Relaxed structures: MgSiO3

Hydrostatic pressure was applied to MgSiO3. The atoms and the lattice relaxed at each pressure.

MgSiO3 (R32), relaxed in SCAN (VASP):
{"group": "R32", "cell": {"a": 4.829, "c": 12.761}, "sites": [["Mg", "6c", 0, 0, 0.3938], ["O", "9d", 0, 0.7259, 0], ["O", "9e", 0, 0.3479, 0.5], ["Si", "6c", 0, 0, 0.0983]]}

MgSiO3 (R32), at 2 GPa, relaxed in r2SCAN (VASP):
{"group": "R32", "cell": {"a": 4.822, "c": 12.744}, "sites": [["Mg", "6c", 0, 0, 0.394], ["O", "9d", 0, 0.7256, 0], ["O", "9e", 0, 0.3478, 0.5], ["Si", "6c", 0, 0, 0.0983]]}

MgSiO3 (R32), at 2 GPa, relaxed in PBEsol (VASP):
{"group": "R32", "cell": {"a": 4.842, "c": 12.764}, "sites": [["Mg", "6c", 0, 0, 0.3935], ["O", "9d", 0, 0.7258, 0], ["O", "9e", 0, 0.3474, 0.5], ["Si", "6c", 0, 0, 0.0984]]}

MgSiO3 (R32), at 2 GPa, relaxed in SCAN (VASP):
{"group": "R32", "cell": {"a": 4.814, "c": 12.727}, "sites": [["Mg", "6c", 0, 0, 0.394], ["O", "9d", 0, 0.7255, 0], ["O", "9e", 0, 0.3476, 0.5], ["Si", "6c", 0, 0, 0.0983]]}

MgSiO3 (R32), at 4 GPa, relaxed in r2SCAN (VASP):
{"group": "R32", "cell": {"a": 4.808, "c": 12.711}, "sites": [["Mg", "6c", 0, 0, 0.3942], ["O", "9d", 0, 0.7252, 0], ["O", "9e", 0, 0.3474, 0.5], ["Si", "6c", 0, 0, 0.0983]]}

MgSiO3 (R32), at 4 GPa, relaxed in PBEsol (VASP):
{"group": "R32", "cell": {"a": 4.828, "c": 12.729}, "sites": [["Mg", "6c", 0, 0, 0.3937], ["O", "9d", 0, 0.7254, 0], ["O", "9e", 0, 0.347, 0.5], ["Si", "6c", 0, 0, 0.0984]]}

MgSiO3 (R32), at 4 GPa, relaxed in SCAN (VASP):
{"group": "R32", "cell": {"a": 4.801, "c": 12.694}, "sites": [["Mg", "6c", 0, 0, 0.3942], ["O", "9d", 0, 0.7251, 0], ["O", "9e", 0, 0.3472, 0.5], ["Si", "6c", 0, 0, 0.0983]]}

MgSiO3 (R32), at 6 GPa, relaxed in r2SCAN (VASP):
{"group": "R32", "cell": {"a": 4.795, "c": 12.68}, "sites": [["Mg", "6c", 0, 0, 0.3944], ["O", "9d", 0, 0.7248, 0], ["O", "9e", 0, 0.3471, 0.5], ["Si", "6c", 0, 0, 0.0983]]}

MgSiO3 (R32), at 6 GPa, relaxed in PBEsol (VASP):
{"group": "R32", "cell": {"a": 4.814, "c": 12.695}, "sites": [["Mg", "6c", 0, 0, 0.3938], ["O", "9d", 0, 0.725, 0], ["O", "9e", 0, 0.3466, 0.5], ["Si", "6c", 0, 0, 0.0985]]}

MgSiO3 (R32), at 6 GPa, relaxed in SCAN (VASP):
{"group": "R32", "cell": {"a": 4.788, "c": 12.663}, "sites": [["Mg", "6c", 0, 0, 0.3944], ["O", "9d", 0, 0.7247, 0], ["O", "9e", 0, 0.3469, 0.5], ["Si", "6c", 0, 0, 0.0984]]}

MgSiO3 (R32), at 8 GPa, relaxed in r2SCAN (VASP):
{"group": "R32", "cell": {"a": 4.782, "c": 12.649}, "sites": [["Mg", "6c", 0, 0, 0.3945], ["O", "9d", 0, 0.7244, 0], ["O", "9e", 0, 0.3467, 0.5], ["Si", "6c", 0, 0, 0.0983]]}

MgSiO3 (R32), at 8 GPa, relaxed in PBEsol (VASP):
{"group": "R32", "cell": {"a": 4.8, "c": 12.662}, "sites": [["Mg", "6c", 0, 0, 0.394], ["O", "9d", 0, 0.7246, 0], ["O", "9e", 0, 0.3463, 0.5], ["Si", "6c", 0, 0, 0.0985]]}

MgSiO3 (R32), at 8 GPa, relaxed in SCAN (VASP):
{"group": "R32", "cell": {"a": 4.775, "c": 12.632}, "sites": [["Mg", "6c", 0, 0, 0.3945], ["O", "9d", 0, 0.7243, 0], ["O", "9e", 0, 0.3466, 0.5], ["Si", "6c", 0, 0, 0.0984]]}
